Computed properties of Ba2CeMoS6 (P4/mmm)

This crystal was modelled from Ba2CeMoO6 (P4/mmm; itself made from BaCeO3 by substitution) by replacing O by S.

Method
Structure relaxed by PBEsol in the program VASP. Also run on that structure: LAK (VASP).

Computing times, on virtual CPUs of a shared server
Method | k-points | One run
PBEsol (VASP) | 7×7×3 | 4.1 min on 8 CPUs
LAK (VASP) | 7×7×3 | 19 min on 4 CPUs
One run is the wall time to compute the 10-atom cell from scratch, at fixed geometry with those k-points, plus any analysis of its bands, orbitals and charges, which differs between methods.

A machine-learned potential finds that this structure, once disturbed, distorts and gains at least 94 meV per atom. The density of states is a broadened average over interpolated bands, and can be 20% or more from the value at the Fermi level itself. In a related crystal, the spin moment per atom still moved on a denser k-mesh. The formation energy's elemental references include the S8 molecule. The spins were started parallel, and another order may lie lower.

Structure
Tetragonal, P4/mmm (No. 123), with a = 5.019 Å, c = 9.970 Å
S 2f (0, 1/2, 0), 2g (0, 0, 0.236), 2e (0, 1/2, 1/2)
Mo 1a (0, 0, 0)
Ba 2h (1/2, 1/2, 0.235)
Ce 1b (0, 0, 1/2)

Properties
Method | Formation energy (eV/atom) | Spin moment per atom (μB) | Volume per atom (Å³) | Density of states at E_F (states/eV per atom)
PBEsol | −1.420 | 0.14 | 25.12 | 0.42
LAK | n/a | 0.20 | n/a | 0.34

It has no band gap in PBEsol, and the states at the Fermi level are mainly Mo d.